Relaxed structures: SnO2

Films of SnO2 with (100) faces were cut to different thicknesses. Each has the bulk's composition, and bare surfaces. The in-plane lattice was held at the bulk's, and all atoms relaxed.

The (100) surface of SnO2 (P42/mnm), 4.8 Å film, relaxed in PBEsol (VASP):
6
Lattice="4.7733 0 0 0 3.2165 0 0 0 17.236" pbc="T T F"
O 0.829 1.608 6.387
Sn 0.189 0 7.411
O 3.755 1.608 8.174
O 1.368 0 9.062
Sn 2.576 1.608 9.825
O 3.216 0 10.849

The (100) surface of SnO2 (P42/mnm), 7.2 Å film, relaxed in PBEsol (VASP):
9
Lattice="4.7733 0 0 0 3.2165 0 0 0 19.6225" pbc="T T F"
O 0.68 1.608 6.365
Sn 0.058 0 7.403
O 3.686 1.608 8.225
O 1.381 0 8.953
Sn 2.387 1.608 9.811
O 3.393 0 10.669
O 1.087 1.608 11.398
Sn 4.715 0 12.22
O 4.093 1.608 13.257

The (100) surface of SnO2 (P42/mnm), 9.5 Å film, relaxed in PBEsol (VASP):
12
Lattice="4.7733 0 0 0 3.2165 0 0 0 22.009" pbc="T T F"
O 0.733 1.608 6.352
Sn 0.123 0 7.397
O 3.766 1.608 8.237
O 1.461 0 8.932
Sn 2.449 1.608 9.81
O 3.401 0 10.706
O 1.015 1.608 11.303
Sn 0.062 0 12.199
O 3.848 1.608 13.077
O 1.379 0 13.772
Sn 2.51 1.608 14.612
O 3.119 0 15.657

The (100) surface of SnO2 (P42/mnm), 11.9 Å film, relaxed in PBEsol (VASP):
15
Lattice="4.7733 0 0 0 3.2165 0 0 0 24.3955" pbc="T T F"
O 0.667 1.608 6.349
Sn 0.06 0 7.395
O 3.704 1.608 8.237
O 1.4 0 8.927
Sn 2.386 1.608 9.807
O 3.337 0 10.706
O 0.947 1.608 11.294
Sn 0 0 12.198
O 3.827 1.608 13.101
O 1.437 0 13.689
Sn 2.387 1.608 14.588
O 3.373 0 15.468
O 1.069 1.608 16.159
Sn 4.714 0 17.001
O 4.106 1.608 18.047
